ZrTiTa2Hf4Ge4 (Pmm2)

ZrTiTa2Hf4Ge4 was derived from TiTaV2Ge2 (P4mm) by making a 1 + 1 superlattice of Ti and Zr (100) planes, then replacing V by Hf.

We optimised the atoms and lattice with plane-wave r2SCAN in VASP, keeping the symmetry. For comparison we relaxed it with PBEsol (Quantum ESPRESSO) and the machine-learned potential MACE-MPA-0.

Computing times, on virtual CPUs of a shared Intel Xeon server
Method | k-points | One run
r2SCAN (VASP) | 8×4×4 | not given
r2SCAN (GPAW) | 8×4×4 | 7 min on 8 CPUs
PBEsol (Quantum ESPRESSO) | 8×4×4 | not given
MACE-MPA-0 | n/a | under 1 s on 1 CPU
One run is the wall time to compute the 12-atom cell from scratch, at fixed geometry with those k-points, plus any analysis of its bands, orbitals and charges, which differs between methods.

The density of states is a broadened average over interpolated bands, and can be 20% or more from the value at the Fermi level itself.

data_ZrTiTa2Hf4Ge4
_symmetry_space_group_name_H-M 'Pmm2'
_symmetry_Int_Tables_number 25
_cell_length_a 3.864
_cell_length_b 7.665
_cell_length_c 7.458
_cell_angle_alpha 90
_cell_angle_beta 90
_cell_angle_gamma 90
loop_
_atom_site_label
_atom_site_fract_x
_atom_site_fract_y
_atom_site_fract_z
Zr1 0 0 0.0029
Ti1 0 0.5 0.999
Hf1 0 0.2533 0.6345
Hf2 0.5 0 0.6348
Hf3 0.5 0.5 0.6267
Ge1 0 0 0.3646
Ge2 0 0.5 0.35
Ge3 0.5 0.259 0.9134
Ta1 0.5 0.249 0.2742

Property | Method and value
Formation energy (eV/atom) | r2SCAN gives −0.376, PBEsol gives −0.391, MACE-MPA-0 gives −0.372
Volume per atom (Å³) | r2SCAN gives 18.41, PBEsol gives 18.02, MACE-MPA-0 gives 18.51
Bulk modulus (GPa) | MACE-MPA-0 gives 139
Density of states within 0.4 eV of E_F (states/eV per atom) | r2SCAN gives 0.65, PBEsol gives 0.67

It has no band gap in r2SCAN, and the states at the Fermi level are mainly Hf d and Ta d.

At 0 K, MACE-MPA-0 finds no imaginary vibration in a supercell of 24 atoms.